Relaxed structures: MnCo3

Films of MnCo3 with (100) faces were cut to different thicknesses. Each has the bulk's composition, and bare surfaces. The in-plane lattice was held at the bulk's, and all atoms relaxed.

The (100) surface of MnCo3 (I4/mmm), 3.5 Å film, spin-polarized, relaxed in PBEsol:
16
Lattice="13.7762 0 0 0 3.4508 0 0 0 14.7254" pbc="T T F"
Mn 4.905 1.725 5.824
Mn 8.872 1.725 5.824
Co 6.888 0 5.974
Co 3.113 0 6.647
Co 10.663 0 6.647
Co 1.627 1.725 7.088
Co 12.149 1.725 7.088
Co 0 0 7.184
Co 6.888 1.725 7.541
Co 5.261 0 7.638
Co 8.515 0 7.638
Co 3.775 1.725 8.078
Co 10.002 1.725 8.078
Co 0 1.725 8.751
Mn 1.983 0 8.901
Mn 11.793 0 8.901

The (100) surface of MnCo3 (I4/mmm), 5.2 Å film, spin-polarized, relaxed in PBEsol:
24
Lattice="13.7762 0 0 0 3.4508 0 0 0 16.4509" pbc="T T F"
Mn 5.132 1.725 6.343
Mn 8.645 1.725 6.343
Co 0 0 6.454
Co 3.329 0 6.511
Co 10.447 0 6.511
Co 1.7 1.725 6.498
Co 12.076 1.725 6.498
Co 6.888 0 6.595
Mn 1.639 0 8.225
Co 5.095 0 8.225
Co 8.681 0 8.225
Mn 12.137 0 8.225
Co 0 1.725 8.225
Co 3.393 1.725 8.225
Co 6.888 1.725 8.225
Co 10.383 1.725 8.225
Co 3.329 0 9.94
Co 6.888 0 9.856
Co 10.447 0 9.94
Co 0 0 9.997
Co 1.7 1.725 9.953
Co 12.076 1.725 9.953
Mn 5.132 1.725 10.108
Mn 8.645 1.725 10.108

The (100) surface of MnCo3 (I4/mmm), 6.9 Å film, spin-polarized, relaxed in PBEsol:
32
Lattice="13.7762 0 0 0 3.4508 0 0 0 18.1763" pbc="T T F"
Mn 5.04 1.725 6.29
Mn 8.736 1.725 6.29
Co 6.888 0 6.431
Co 3.208 0 6.542
Co 10.568 0 6.542
Co 0 0 6.615
Co 1.619 1.725 6.612
Co 12.157 1.725 6.612
Co 5.115 0 8.091
Co 8.661 0 8.091
Co 6.888 1.725 8.053
Co 3.389 1.725 8.24
Co 10.388 1.725 8.24
Mn 1.667 0 8.382
Mn 12.109 0 8.382
Co 0 1.725 8.398
Co 6.888 0 9.778
Mn 5.221 1.725 9.795
Mn 8.555 1.725 9.795
Co 3.499 0 9.936
Co 10.277 0 9.936
Co 0 0 10.124
Co 1.773 1.725 10.085
Co 12.003 1.725 10.085
Co 5.269 0 11.564
Co 8.507 0 11.564
Co 3.68 1.725 11.635
Co 6.888 1.725 11.561
Co 10.096 1.725 11.635
Co 0 1.725 11.745
Mn 1.848 0 11.886
Mn 11.929 0 11.886

The (100) surface of MnCo3 (I4/mmm), 8.6 Å film, spin-polarized, relaxed in PBEsol (doubtful):
40
Lattice="13.7762 0 0 0 3.4508 0 0 0 19.9017" pbc="T T F"
Mn 5.154 1.725 6.348
Mn 8.622 1.725 6.348
Co 0 0 6.509
Co 3.355 0 6.535
Co 10.422 0 6.535
Co 1.705 1.725 6.523
Co 12.071 1.725 6.523
Co 6.888 0 6.61
Mn 1.703 0 8.249
Co 5.137 0 8.212
Co 8.639 0 8.212
Mn 12.073 0 8.249
Co 3.43 1.725 8.237
Co 6.888 1.725 8.25
Co 10.346 1.725 8.237
Co 0 1.725 8.251
Co 0 0 9.951
Co 3.44 0 9.951
Co 6.888 0 9.951
Co 10.337 0 9.951
Co 1.69 1.725 9.951
Mn 5.144 1.725 9.951
Mn 8.632 1.725 9.951
Co 12.087 1.725 9.951
Mn 1.703 0 11.653
Co 5.137 0 11.689
Co 8.639 0 11.689
Mn 12.073 0 11.653
Co 0 1.725 11.651
Co 3.43 1.725 11.664
Co 6.888 1.725 11.652
Co 10.346 1.725 11.664
Co 6.888 0 13.292
Co 0 0 13.393
Co 3.355 0 13.367
Co 10.422 0 13.367
Co 1.705 1.725 13.379
Co 12.071 1.725 13.379
Mn 5.154 1.725 13.553
Mn 8.622 1.725 13.553
